Relaxed structures: In4BiSb3

In In4BiSb3, every In atom was replaced by Al, Ga or Tl. Each began in the structure of In4BiSb3, and the atoms and the lattice relaxed within its symmetry.

In4BiSb3 (I4mm), relaxed in rVV10 (our DFT code):
{"group": "I4mm", "cell": {"a": 6.984, "c": 10.113}, "sites": [["Bi", "2a", 0, 0, 0.0586], ["In", "8c", 0.25, 0.25, 0.2511], ["Sb", "2a", 0, 0, 0.5704], ["Sb", "4b", 0, 0.5, 0.4332]]}

In4BiSb3 (I4mm), relaxed in r2SCAN+D3(BJ) (our DFT code):
{"group": "I4mm", "cell": {"a": 6.797, "c": 10.159}, "sites": [["Bi", "2a", 0, 0, 0.0662], ["In", "8c", 0.2496, 0.2496, 0.2511], ["Sb", "2a", 0, 0, 0.5786], ["Sb", "4b", 0, 0.5, 0.4254]]}

In4BiSb3 (I4mm), relaxed in HSE06+D3(BJ) (our DFT code):
{"group": "I4mm", "cell": {"a": 6.751, "c": 9.469}, "sites": [["Bi", "2a", 0, 0, 0.0547], ["In", "8c", 0.2499, 0.2499, 0.251], ["Sb", "2a", 0, 0, 0.5651], ["Sb", "4b", 0, 0.5, 0.438]]}

In4BiSb3 (I4mm), relaxed in LDA (CP2K):
{"group": "I4mm", "cell": {"a": 6.759, "c": 9.735}, "sites": [["Bi", "2a", 0, 0, 0.0593], ["In", "8c", 0.2496, 0.2496, 0.7511], ["Sb", "2a", 0, 0, 0.5683], ["Sb", "4b", 0, 0.5, 0.434]]}

Al4BiSb3 (I4mm), relaxed in r2SCAN+D3(BJ) (our DFT code):
{"group": "I4mm", "cell": {"a": 5.955, "c": 12.656}, "sites": [["Al", "8c", 0.2498, 0.2498, 0.2511], ["Bi", "2a", 0, 0, 0.1016], ["Sb", "2a", 0, 0, 0.6126], ["Sb", "4b", 0, 0.5, 0.3907]]}

Al4BiSb3 (I4mm), relaxed in HSE06+D3(BJ) (our DFT code):
{"group": "I4mm", "cell": {"a": 5.904, "c": 11.667}, "sites": [["Al", "8c", 0.2499, 0.2499, 0.2511], ["Bi", "2a", 0, 0, 0.0899], ["Sb", "2a", 0, 0, 0.6008], ["Sb", "4b", 0, 0.5, 0.4025]]}

Ga4BiSb3 (I4mm), relaxed in rVV10 (our DFT code):
{"group": "I4mm", "cell": {"a": 6.498, "c": 10.368}, "sites": [["Bi", "2a", 0, 0, 0.0729], ["Ga", "8c", 0.2498, 0.2498, 0.7514], ["Sb", "2a", 0, 0, 0.5859], ["Sb", "4b", 0, 0.5, 0.4178]]}

Ga4BiSb3 (I4mm), relaxed in r2SCAN+D3(BJ) (our DFT code) (doubtful: it relaxed to a cell whose proportions differ from the given one's by over 8%):
{"group": "I4mm", "cell": {"a": 6.163, "c": 11.042}, "sites": [["Bi", "2a", 0, 0, 0.0842], ["Ga", "8c", 0.2493, 0.2493, 0.2512], ["Sb", "2a", 0, 0, 0.5978], ["Sb", "4b", 0, 0.5, 0.4065]]}

Ga4BiSb3 (I4mm), relaxed in HSE06+D3(BJ) (our DFT code):
{"group": "I4mm", "cell": {"a": 6.339, "c": 9.386}, "sites": [["Bi", "2a", 0, 0, 0.0641], ["Ga", "8c", 0.2494, 0.2494, 0.7513], ["Sb", "2a", 0, 0, 0.5749], ["Sb", "4b", 0, 0.5, 0.4278]]}

Tl4BiSb3 (I4/mmm), unstable to distortion according to a learned potential, relaxed in r2SCAN+D3(BJ) (our DFT code) (doubtful: it relaxed to a cell whose proportions differ from the given one's by over 8%):
{"group": "I4/mmm", "cell": {"a": 6.419, "c": 11.638}, "sites": [["Bi", "2a", 0, 0, 0], ["Sb", "2b", 0, 0, 0.5], ["Sb", "4c", 0, 0.5, 0], ["Tl", "8f", 0.25, 0.25, 0.25]]}

Tl4BiSb3 (I4/mmm), unstable to distortion according to a learned potential, relaxed in HSE06+D3(BJ) (our DFT code):
{"group": "I4/mmm", "cell": {"a": 6.517, "c": 10.416}, "sites": [["Bi", "2a", 0, 0, 0], ["Sb", "2b", 0, 0, 0.5], ["Sb", "4c", 0, 0.5, 0], ["Tl", "8f", 0.25, 0.25, 0.25]]}

Tl4BiSb3 (I4/mmm), unstable to distortion according to a learned potential, relaxed in LDA (CP2K):
{"group": "I4/mmm", "cell": {"a": 6.511, "c": 10.69}, "sites": [["Bi", "2a", 0, 0, 0], ["Sb", "2b", 0, 0, 0.5], ["Sb", "4c", 0, 0.5, 0], ["Tl", "8f", 0.25, 0.25, 0.25]]}

Tl4BiSb3 (I4/mmm), held on the lattice of In4BiSb3, relaxed in rVV10 (our DFT code):
{"group": "I4/mmm", "cell": {"a": 6.983, "c": 10.117}, "sites": [["Bi", "2a", 0, 0, 0], ["Sb", "2b", 0, 0, 0.5], ["Sb", "4c", 0, 0.5, 0], ["Tl", "8f", 0.25, 0.25, 0.25]]}

Tl4BiSb3 (I4/mmm), held on the lattice of In4BiSb3, relaxed in r2SCAN+D3(BJ) (our DFT code):
{"group": "I4/mmm", "cell": {"a": 6.797, "c": 10.158}, "sites": [["Bi", "2a", 0, 0, 0], ["Sb", "2b", 0, 0, 0.5], ["Sb", "4c", 0, 0.5, 0], ["Tl", "8f", 0.25, 0.25, 0.25]]}

Tl4BiSb3 (I4/mmm), held on the lattice of In4BiSb3, relaxed in HSE06+D3(BJ) (our DFT code):
{"group": "I4/mmm", "cell": {"a": 6.752, "c": 9.468}, "sites": [["Bi", "2a", 0, 0, 0], ["Sb", "2b", 0, 0, 0.5], ["Sb", "4c", 0, 0.5, 0], ["Tl", "8f", 0.25, 0.25, 0.25]]}
